Relaxed structures from a DFT study of interstitial K in GeSi (F-43m)

They can include metastable forms and reference structures, such as a clean host or a free molecule. Learned potentials proposed many of the starting structures, and made any amorphous part.

A periodic cell (Ge27KSi27, charge +1), relaxed in r2SCAN:
55
Lattice="-8.3202 0 8.3202 0 8.3202 8.3202 -8.3202 8.3202 0" pbc="T T T"
Ge -0.078 0.045 0.081
Ge -2.707 2.674 0.093
Ge -5.549 5.529 0.102
Ge -2.718 0.043 2.723
Ge -0.088 2.677 2.712
Ge -2.794 5.532 2.795
Ge -5.559 8.293 2.797
Si -4.173 4.147 4.176
Si -6.941 6.915 4.179
Si -9.718 9.689 4.2
Ge -5.558 0.073 5.559
Ge -11.017 5.527 5.57
Ge -5.559 5.522 5.561
Ge -0.099 5.533 5.55
Ge -8.325 8.29 5.562
Ge -2.796 8.294 5.559
Ge -5.562 10.985 5.562
Ge -11.109 11.082 5.56
Si -6.945 4.147 6.946
Si -4.176 6.916 6.942
Si -9.702 6.938 6.963
Si -12.479 9.716 6.96
Si -6.959 9.671 6.959
Si -9.74 12.464 6.957
Ge -8.325 5.531 8.326
Ge -11.101 8.312 8.339
Ge -5.559 8.292 8.325
Ge -13.88 11.082 8.328
Ge -8.329 11.085 8.329
Ge -11.114 13.852 8.328
Si -9.718 4.179 9.721
Si -12.478 6.94 9.74
Si -6.963 6.94 9.702
Si -15.239 9.69 9.721
Si -9.721 9.714 9.72
Si -4.198 9.688 9.722
Si -12.485 12.461 9.699
Si -6.956 12.462 9.743
Si -9.718 15.217 9.721
Ge -5.571 5.53 11.016
Ge -8.339 8.314 11.1
Ge -11.112 11.084 11.11
Ge -5.558 11.082 11.113
Ge -8.326 13.849 11.116
Si -15.384 12.346 12.375
Si -12.386 15.344 12.388
Si -9.738 6.941 12.478
Si -12.483 9.675 12.483
Si -6.959 9.715 12.48
Si -9.698 12.458 12.485
Ge -8.327 11.081 13.882
K -13.878 13.845 13.881
Si -9.718 9.688 15.241
Si -12.372 12.342 15.389
Si -15.368 15.35 15.376

A periodic cell (Ge27KSi27, charge +1), relaxed in r2SCAN:
55
Lattice="-8.3202 0 8.3202 0 8.3202 8.3202 -8.3202 8.3202 0" pbc="T T T"
Ge -0.019 0.014 0.009
Ge -8.32 5.555 2.784
Ge -5.548 8.334 2.801
Si -4.258 4.172 4.16
K -1.388 4.181 4.166
Si -6.938 6.943 4.167
Si -9.704 9.622 4.17
Ge -5.545 0.015 5.535
Ge -8.323 2.786 5.554
Ge -11.091 5.553 5.554
Ge -5.571 5.565 5.567
Ge -8.305 8.304 5.572
Ge -2.791 8.356 5.566
Ge -5.526 11.086 5.572
Ge -11.198 10.995 5.663
Si -6.94 4.173 6.936
Si -9.71 6.941 6.938
Si -4.158 6.942 6.94
Si -6.93 9.715 6.947
Si -12.54 9.665 7.001
Si -9.698 12.497 7.04
Ge -5.547 2.801 8.328
Ge -8.309 5.565 8.305
Ge -11.073 8.335 8.327
Ge -5.546 8.319 8.327
Ge -2.791 11.082 8.304
Ge -5.549 13.853 8.327
Ge -8.303 11.087 8.351
Ge -11.104 13.888 8.355
Si -9.717 4.173 9.615
Si -12.552 7.022 9.642
Si -6.936 6.945 9.714
Si -15.194 9.665 9.655
Si -9.709 9.731 9.721
Si -4.162 9.712 9.712
Si -12.476 12.494 9.721
Si -6.938 12.495 9.723
Si -9.702 15.264 9.722
Ge -11.218 5.678 10.976
Ge -16.535 10.996 10.994
Ge -5.523 5.57 11.09
Ge -2.787 8.305 11.09
Ge -8.308 8.355 11.087
Ge -11.09 11.111 11.104
Ge -5.571 11.08 11.087
Si -9.71 7.048 12.487
Si -12.475 9.732 12.484
Si -6.943 9.727 12.491
Si -15.155 12.495 12.495
Si -9.705 12.497 12.489
Si -12.474 15.263 12.493
Ge -16.521 13.999 13.992
Si -9.707 9.726 15.253
Si -12.474 12.496 15.256
Si -15.186 15.34 15.328

A periodic cell (Ge64KSi64, charge +1), relaxed in r2SCAN:
129
Lattice="-11.0936 0 11.0936 0 11.0936 11.0936 -11.0936 11.0936 0" pbc="T T T"
Ge -2.773 2.773 0
Ge -0.089 0.09 0.088
Ge -5.461 5.461 0.087
Ge -8.323 8.322 0.106
Ge -2.773 0.003 2.773
Ge -5.549 2.773 2.774
Ge -0.002 2.773 2.772
Ge -8.318 5.543 2.788
Ge -2.774 5.548 2.773
Ge -11.099 8.325 2.788
Ge -5.543 8.319 2.789
Ge -8.324 11.099 2.788
Si -4.158 4.157 4.156
Si -6.933 6.933 4.168
Si -9.708 9.708 4.169
Si -12.483 12.484 4.158
Ge -5.461 0.089 5.459
Ge -8.319 2.791 5.543
Ge -2.775 2.774 5.547
Ge -5.542 5.543 5.541
Ge -0.09 5.461 5.458
Ge -11.093 5.55 5.548
Ge -13.853 8.326 5.541
Ge -2.79 8.319 5.541
Ge -11.099 11.099 5.542
Ge -5.549 11.095 5.548
Ge -8.324 13.854 5.541
Ge -8.32 8.322 5.551
Si -6.933 4.171 6.932
Si -9.707 6.935 6.933
Si -4.17 6.933 6.932
Si -12.472 9.708 6.932
Si -6.934 9.71 6.934
Si -15.234 12.502 6.946
Si -9.709 12.474 6.931
Si -12.502 15.233 6.944
Ge -8.321 0.107 8.321
Ge -11.098 2.791 8.322
Ge -5.543 2.791 8.317
Ge -13.853 5.543 8.323
Ge -2.789 5.543 8.316
Ge -8.321 5.553 8.32
Ge -16.535 8.321 8.318
Ge -11.091 8.322 8.321
Ge -5.551 8.322 8.319
Ge -0.109 8.322 8.321
Ge -13.853 11.099 8.316
Ge -8.321 11.095 8.32
Ge -2.789 11.1 8.323
Ge -11.1 13.854 8.317
Ge -5.542 13.854 8.323
Ge -8.32 16.534 8.318
Si -9.708 4.171 9.708
Si -12.472 6.933 9.707
Si -6.934 6.935 9.707
Si -15.219 9.723 9.722
Si -9.707 9.709 9.706
Si -4.169 9.708 9.707
Si -18.012 12.518 9.722
Si -12.482 12.481 9.71
Si -6.932 12.473 9.708
Si -9.723 15.219 9.721
Si -15.254 15.255 9.711
Si -12.518 18.012 9.723
Ge -8.324 2.791 11.098
Ge -11.1 5.544 11.098
Ge -5.549 5.55 11.092
Ge -13.853 8.319 11.098
Ge -8.321 8.323 11.09
Ge -2.789 8.325 11.098
Ge -16.643 11.093 11.091
Ge -11.093 11.095 11.092
Ge -5.543 11.099 11.098
Ge -13.867 13.869 11.095
Ge -8.318 13.854 11.098
Ge -11.093 16.643 11.091
Si -12.484 4.157 12.483
Si -15.233 6.947 12.501
Si -9.708 6.934 12.471
Si -18.012 9.723 12.516
Si -12.481 9.713 12.479
Si -6.933 9.709 12.471
Si -20.788 12.502 12.5
Si -15.256 12.481 12.478
Si -9.711 12.481 12.48
Si -4.158 12.484 12.483
Si -6.945 15.233 12.501
Si -18.024 15.255 12.48
Si -12.48 15.257 12.48
Si -15.254 18.024 12.479
Si -9.724 18.012 12.516
Si -12.502 20.79 12.501
Ge -8.325 5.543 13.852
Ge -11.1 8.319 13.851
Ge -5.542 8.325 13.852
Ge -13.868 11.098 13.867
Ge -8.318 11.099 13.852
Ge -16.64 13.869 13.867
Ge -11.095 13.869 13.867
Ge -13.868 16.642 13.868
Si -12.503 6.947 15.231
Si -9.723 9.723 15.218
Si -6.948 12.502 15.233
Si -20.791 15.233 15.232
Si -18.011 18.011 15.215
Si -15.233 20.791 15.232
Si -15.254 9.713 15.253
Si -18.024 12.481 15.253
Si -12.479 12.481 15.255
Si -15.255 15.257 15.254
Si -9.711 15.255 15.253
Si -12.48 18.025 15.254
Ge -8.319 8.32 16.533
Ge -11.092 11.093 16.642
Ge -13.868 13.87 16.639
Ge -16.642 16.645 16.642
Si -20.926 17.906 17.902
Si -17.905 20.927 17.903
Si -12.517 9.724 18.011
Si -15.254 12.482 18.022
Si -9.723 12.517 18.012
Si -18.01 15.218 18.01
Si -12.48 15.256 18.023
Si -15.217 18.013 18.01
K -19.416 19.414 19.413
Si -12.501 12.502 20.786
Si -15.232 15.233 20.789
Si -17.904 17.906 20.924
Si -20.926 20.928 20.924

A periodic cell (Ge27KSi27, charge +1), relaxed in HSE06:
55
Lattice="-8.3202 0 8.3202 0 8.3202 8.3202 -8.3202 8.3202 0" pbc="T T T"
Ge -0.071 0.037 0.075
Ge -2.717 2.683 0.083
Ge -5.549 5.53 0.113
Ge -2.724 0.038 2.728
Ge -0.079 2.684 2.722
Ge -2.79 5.527 2.793
Ge -5.562 8.294 2.795
Si -4.173 4.149 4.175
Si -6.943 6.916 4.178
Si -9.72 9.691 4.193
Ge -5.56 0.081 5.56
Ge -11.01 5.528 5.571
Ge -5.559 5.524 5.561
Ge -0.11 5.532 5.551
Ge -8.325 8.295 5.559
Ge -2.793 8.295 5.563
Ge -5.558 10.976 5.56
Ge -11.109 11.081 5.557
Si -6.945 4.149 6.946
Si -4.176 6.917 6.945
Si -9.697 6.939 6.962
Si -12.478 9.72 6.96
Si -6.96 9.673 6.96
Si -9.742 12.46 6.957
Ge -8.328 5.527 8.329
Ge -11.104 8.308 8.336
Ge -5.558 8.296 8.326
Ge -13.882 11.08 8.33
Ge -8.333 11.082 8.334
Ge -11.11 13.851 8.328
Si -9.719 4.167 9.722
Si -12.476 6.94 9.745
Si -6.963 6.941 9.696
Si -15.248 9.691 9.72
Si -9.721 9.705 9.72
Si -4.191 9.69 9.722
Si -12.483 12.462 9.696
Si -6.956 12.459 9.744
Si -9.718 15.223 9.721
Ge -5.571 5.531 11.01
Ge -8.336 8.309 11.103
Ge -11.108 11.082 11.108
Ge -5.556 11.081 11.112
Ge -8.326 13.85 11.112
Si -15.38 12.353 12.382
Si -12.389 15.344 12.391
Si -9.743 6.941 12.477
Si -12.479 9.67 12.48
Si -6.96 9.719 12.479
Si -9.696 12.46 12.483
Ge -8.329 11.08 13.883
K -13.879 13.846 13.882
Si -9.717 9.69 15.249
Si -12.379 12.35 15.385
Si -15.367 15.344 15.372

A periodic cell (Ge27KSi27, net moment 1 μB), relaxed in HSE06:
55
Lattice="-8.3202 0 8.3202 0 8.3202 8.3202 -8.3202 8.3202 0" pbc="T T T"
Ge -0.07 0.039 0.073
Ge -2.72 2.678 0.08
Ge -5.556 5.525 0.112
Ge -2.727 0.039 2.729
Ge -0.076 2.678 2.724
Ge -2.79 5.524 2.791
Ge -5.561 8.294 2.792
Si -4.172 4.153 4.174
Si -6.946 6.92 4.174
Si -9.723 9.696 4.193
Ge -5.559 0.068 5.56
Ge -11.011 5.522 5.565
Ge -5.558 5.527 5.562
Ge -0.111 5.523 5.558
Ge -8.327 8.293 5.558
Ge -2.79 8.294 5.564
Ge -5.558 10.979 5.561
Ge -11.112 11.079 5.562
Si -6.946 4.152 6.947
Si -4.171 6.923 6.948
Si -9.7 6.938 6.961
Si -12.48 9.722 6.957
Si -6.959 9.674 6.959
Si -9.742 12.461 6.962
Ge -8.328 5.523 8.33
Ge -11.106 8.304 8.334
Ge -5.556 8.295 8.33
Ge -13.877 11.08 8.328
Ge -8.331 11.074 8.332
Ge -11.107 13.85 8.332
Si -9.718 4.164 9.721
Si -12.478 6.939 9.741
Si -6.962 6.939 9.701
Si -15.248 9.697 9.717
Si -9.72 9.702 9.72
Si -4.19 9.698 9.725
Si -12.477 12.463 9.697
Si -6.961 12.461 9.744
Si -9.719 15.232 9.721
Ge -5.561 5.525 11.009
Ge -8.334 8.304 11.106
Ge -11.109 11.074 11.109
Ge -5.56 11.079 11.114
Ge -8.33 13.848 11.109
Si -15.384 12.364 12.378
Si -12.382 15.349 12.385
Si -9.739 6.939 12.479
Si -12.48 9.674 12.482
Si -6.96 9.721 12.482
Si -9.697 12.46 12.48
Ge -8.327 11.078 13.88
K -13.88 13.849 13.88
Si -9.715 9.696 15.249
Si -12.374 12.363 15.387
Si -15.377 15.348 15.376

A periodic cell (Ge27KSi27, charge +1), relaxed in DD-RSH-CAM:
55
Lattice="-8.3202 0 8.3202 0 8.3202 8.3202 -8.3202 8.3202 0" pbc="T T T"
Ge -0.078 0.045 0.081
Ge -2.707 2.674 0.093
Ge -5.549 5.529 0.102
Ge -2.718 0.043 2.723
Ge -0.088 2.677 2.712
Ge -2.794 5.532 2.795
Ge -5.559 8.293 2.797
Si -4.173 4.147 4.176
Si -6.941 6.915 4.179
Si -9.718 9.689 4.2
Ge -5.558 0.073 5.559
Ge -11.017 5.527 5.57
Ge -5.559 5.522 5.561
Ge -0.099 5.533 5.55
Ge -8.325 8.29 5.562
Ge -2.796 8.294 5.559
Ge -5.562 10.985 5.562
Ge -11.109 11.082 5.56
Si -6.945 4.147 6.946
Si -4.176 6.916 6.942
Si -9.702 6.938 6.963
Si -12.479 9.716 6.96
Si -6.959 9.671 6.959
Si -9.74 12.464 6.957
Ge -8.325 5.531 8.326
Ge -11.101 8.312 8.339
Ge -5.559 8.292 8.325
Ge -13.88 11.082 8.328
Ge -8.329 11.085 8.329
Ge -11.114 13.852 8.328
Si -9.718 4.179 9.721
Si -12.478 6.94 9.74
Si -6.963 6.94 9.702
Si -15.239 9.69 9.721
Si -9.721 9.714 9.72
Si -4.198 9.688 9.722
Si -12.485 12.461 9.699
Si -6.956 12.462 9.743
Si -9.718 15.217 9.721
Ge -5.571 5.53 11.016
Ge -8.339 8.314 11.1
Ge -11.112 11.084 11.11
Ge -5.558 11.082 11.113
Ge -8.326 13.849 11.116
Si -15.384 12.346 12.375
Si -12.386 15.344 12.388
Si -9.738 6.941 12.478
Si -12.483 9.675 12.483
Si -6.959 9.715 12.48
Si -9.698 12.458 12.485
Ge -8.327 11.081 13.882
K -13.878 13.845 13.881
Si -9.718 9.688 15.241
Si -12.372 12.342 15.389
Si -15.368 15.35 15.376

A periodic cell (Ge27KSi27, net moment 1 μB), relaxed in DD-RSH-CAM:
55
Lattice="-8.3202 0 8.3202 0 8.3202 8.3202 -8.3202 8.3202 0" pbc="T T T"
Ge -0.076 0.048 0.079
Ge -2.709 2.668 0.091
Ge -5.552 5.524 0.103
Ge -2.722 0.047 2.725
Ge -0.086 2.669 2.714
Ge -2.793 5.527 2.793
Ge -5.559 8.291 2.795
Si -4.172 4.153 4.175
Si -6.945 6.919 4.175
Si -9.721 9.695 4.202
Ge -5.559 0.062 5.559
Ge -11.018 5.521 5.568
Ge -5.558 5.526 5.561
Ge -0.102 5.523 5.553
Ge -8.325 8.289 5.561
Ge -2.794 8.291 5.561
Ge -5.56 10.985 5.562
Ge -11.112 11.08 5.564
Si -6.945 4.153 6.946
Si -4.173 6.921 6.947
Si -9.702 6.938 6.961
Si -12.481 9.72 6.958
Si -6.958 9.676 6.958
Si -9.738 12.464 6.96
Ge -8.326 5.526 8.327
Ge -11.104 8.307 8.335
Ge -5.559 8.291 8.327
Ge -13.876 11.082 8.326
Ge -8.33 11.076 8.331
Ge -11.109 13.849 8.331
Si -9.718 4.176 9.722
Si -12.477 6.941 9.738
Si -6.963 6.94 9.703
Si -15.239 9.697 9.719
Si -9.72 9.708 9.72
Si -4.199 9.697 9.724
Si -12.48 12.465 9.701
Si -6.96 12.464 9.741
Si -9.718 15.228 9.722
Ge -5.566 5.525 11.016
Ge -8.336 8.306 11.104
Ge -11.111 11.075 11.11
Ge -5.562 11.081 11.114
Ge -8.33 13.846 11.111
Si -15.388 12.355 12.373
Si -12.381 15.348 12.384
Si -9.736 6.94 12.479
Si -12.482 9.677 12.484
Si -6.959 9.719 12.482
Si -9.701 12.461 12.482
Ge -8.325 11.08 13.878
K -13.879 13.846 13.881
Si -9.716 9.695 15.24
Si -12.368 12.353 15.392
Si -15.378 15.349 15.379
